Hf2V3Pt (R-3m)

The starting structure is a calculated one from the Alexandria database (agm005840605).

How was it computed?
Our DFT code relaxed the cell in r2SCAN, with our DFT code's soft PAW datasets, plane waves to 500 eV, Gaussian smearing of 0.1 eV. A copy was also relaxed with the hybrid HSE06 (our DFT code), PBEsol (our DFT code) and the hybrid HSEsol+SOC (our DFT code).

Computing times, on virtual CPUs of a shared AMD EPYC server
Method | k-points | One run
r2SCAN (our DFT code) | 8×8×8 | 40 s on 1 CPU
r2SCAN (VASP) | 8×8×8 | not given
PBEsol (our DFT code) | 8×8×8 | 35 s on 1 CPU
r2SCAN+D3(BJ) (our DFT code) | 8×8×8 | 28 s on 1 CPU
OFR2 (VASP) | 8×8×8 | not given
HSE06 (our DFT code) | 7×7×7 | 30 s on 6 CPUs
HSEsol+SOC (our DFT code) | 7×7×7 | 95 s on 16 CPUs
PBEsol+DMFT (w2dynamics) | 10×10×10 | not given
One run is the wall time to compute the 6-atom cell from scratch, at fixed geometry with those k-points, plus any analysis of its bands, orbitals and charges, which differs between methods. DMFT's k-points and times are for primitive cells, which can have fewer atoms, and one run covers its bands and all the iterations of its loop.

HSE06 tends to make a metal's bands too wide and its moments too large, so a GGA is often nearer to measurement. HSEsol+SOC tends to make a metal's bands too wide and its moments too large, so a GGA is often nearer to measurement. HSEsol is HSE06's screened hybrid on PBEsol in place of PBE. The density of states is a broadened average over interpolated bands, and can be 20% or more from the value at the Fermi level itself.

Where are the atoms?
The crystal is trigonal (R-3m). Its primitive cell in JSON:
{"lattice_angstrom": [[4.3646, 2.5402, -1.4666], [4.3646, 0.0, 2.9332], [4.3646, -2.5402, -1.4666]], "species": ["V", "V", "V", "Hf", "Hf", "Pt"], "fractional": [[0.0, 0.0, 0.5], [0.5, 0.0, 0.0], [0.0, 0.5, 0.0], [0.3748, 0.3748, 0.3748], [0.6252, 0.6252, 0.6252], [0.0, 0.0, 0.0]]}

What does the calculation predict?
Property | r2SCAN | HSE06 | PBEsol | HSEsol+SOC
Formation energy (eV/atom) | −0.483 | −0.491 | −0.459 | n/a
Volume per atom (Å³) | 16.26 | 16.17 | 15.91 | 15.75
Bulk modulus (GPa) | n/a | 194 | 192 | n/a
Density of states at E_F (states/eV per atom) | 0.78 | 0.62 | 0.81 | 0.60
Shear modulus (GPa) | n/a | 82 | 82 | n/a
Debye temperature from elasticity (K) | n/a | 343 | 343 | n/a

It has no band gap in r2SCAN, and the states at the Fermi level are mainly V d. It has none in HSE06 or HSEsol+SOC either. Dynamical mean-field theory (PBEsol+DMFT in w2dynamics; U = 4.9 eV and J = 0.64 eV on V d) describes the paramagnet at 600 K. Such results depend on U and J. The paramagnet is a Fermi liquid. It has a mass enhancement of 1.3 and no large unscreened d moment.

What is known of its stability?
At 0 K, r2SCAN finds no imaginary vibration at the zone centre.